Relaxed structures: Na3OCl

Biaxial strain was applied to Na3OCl in the (111) plane. Positive strain is tensile. The atoms and the rest of the lattice relaxed, so that the only stress is the imposed one.

Na3OCl (Pm-3m), -2% biaxial strain in the (111) plane, relaxed in PBEsol (VASP):
{"group": "R-3m", "cell": {"a": 6.212, "c": 7.881}, "sites": [["Cl", "3b", 0, 0, 0.5], ["Na", "9d", 0, 0.5, 0.5], ["O", "3a", 0, 0, 0]]}

Na3OCl (Pm-3m), -2% biaxial strain in the (111) plane, relaxed in PBEsol+D3(BJ) (GPAW):
{"group": "R-3m", "cell": {"a": 6.111, "c": 7.759}, "sites": [["Cl", "3b", 0, 0, 0.5], ["Na", "9d", 0, 0.5, 0.5], ["O", "3a", 0, 0, 0]]}

Na3OCl (Pm-3m), -2% biaxial strain in the (111) plane, relaxed in LDA (CP2K):
{"group": "R-3m", "cell": {"a": 6.082, "c": 7.718}, "sites": [["Cl", "3b", 0, 0, 0.5], ["Na", "9d", 0, 0.5, 0.5], ["O", "3a", 0, 0, 0]]}

Na3OCl (Pm-3m), -1% biaxial strain in the (111) plane, relaxed in PBEsol (VASP):
{"group": "R-3m", "cell": {"a": 6.275, "c": 7.821}, "sites": [["Cl", "3b", 0, 0, 0.5], ["Na", "9d", 0, 0.5, 0.5], ["O", "3a", 0, 0, 0]]}

Na3OCl (Pm-3m), -1% biaxial strain in the (111) plane, relaxed in PBEsol+D3(BJ) (GPAW):
{"group": "R-3m", "cell": {"a": 6.173, "c": 7.696}, "sites": [["Cl", "3b", 0, 0, 0.5], ["Na", "9d", 0, 0.5, 0.5], ["O", "3a", 0, 0, 0]]}

Na3OCl (Pm-3m), -1% biaxial strain in the (111) plane, relaxed in LDA (CP2K):
{"group": "R-3m", "cell": {"a": 6.144, "c": 7.657}, "sites": [["Cl", "3b", 0, 0, 0.5], ["Na", "9d", 0, 0.5, 0.5], ["O", "3a", 0, 0, 0]]}

Na3OCl (Pm-3m), +1% biaxial strain in the (111) plane, relaxed in PBEsol (VASP):
{"group": "R-3m", "cell": {"a": 6.402, "c": 7.711}, "sites": [["Cl", "3b", 0, 0, 0.5], ["Na", "9d", 0, 0.5, 0.5], ["O", "3a", 0, 0, 0]]}

Na3OCl (Pm-3m), +1% biaxial strain in the (111) plane, relaxed in PBEsol+D3(BJ) (GPAW):
{"group": "R-3m", "cell": {"a": 6.298, "c": 7.58}, "sites": [["Cl", "3b", 0, 0, 0.5], ["Na", "9d", 0, 0.5, 0.5], ["O", "3a", 0, 0, 0]]}

Na3OCl (Pm-3m), +2% biaxial strain in the (111) plane, relaxed in PBEsol (VASP):
{"group": "R-3m", "cell": {"a": 6.466, "c": 7.66}, "sites": [["Cl", "3b", 0, 0, 0.5], ["Na", "9d", 0, 0.5, 0.5], ["O", "3a", 0, 0, 0]]}

Na3OCl (Pm-3m), +2% biaxial strain in the (111) plane, relaxed in PBEsol+D3(BJ) (GPAW):
{"group": "R-3m", "cell": {"a": 6.36, "c": 7.526}, "sites": [["Cl", "3b", 0, 0, 0.5], ["Na", "9d", 0, 0.5, 0.5], ["O", "3a", 0, 0, 0]]}

Na3OCl (Pm-3m), +2% biaxial strain in the (111) plane, relaxed in LDA (CP2K):
{"group": "R-3m", "cell": {"a": 6.33, "c": 7.496}, "sites": [["Cl", "3b", 0, 0, 0.5], ["Na", "9d", 0, 0.5, 0.5], ["O", "3a", 0, 0, 0]]}

Na3OCl (Pm-3m), +2% biaxial strain in the (111) plane, other dimensions held, relaxed in PBEsol (VASP):
{"group": "R-3m", "cell": {"a": 6.466, "c": 7.763}, "sites": [["Cl", "3b", 0, 0, 0.5], ["Na", "9d", 0, 0.5, 0.5], ["O", "3a", 0, 0, 0]]}

Na3OCl (Pm-3m), +2% biaxial strain in the (111) plane, other dimensions held, relaxed in PBEsol+D3(BJ) (GPAW):
{"group": "R-3m", "cell": {"a": 6.36, "c": 7.637}, "sites": [["Cl", "3b", 0, 0, 0.5], ["Na", "9d", 0, 0.5, 0.5], ["O", "3a", 0, 0, 0]]}

Na3OCl (Pm-3m), +2% biaxial strain in the (111) plane, other dimensions held, relaxed in LDA (CP2K):
{"group": "R-3m", "cell": {"a": 6.33, "c": 7.601}, "sites": [["Cl", "3b", 0, 0, 0.5], ["Na", "9d", 0, 0.5, 0.5], ["O", "3a", 0, 0, 0]]}
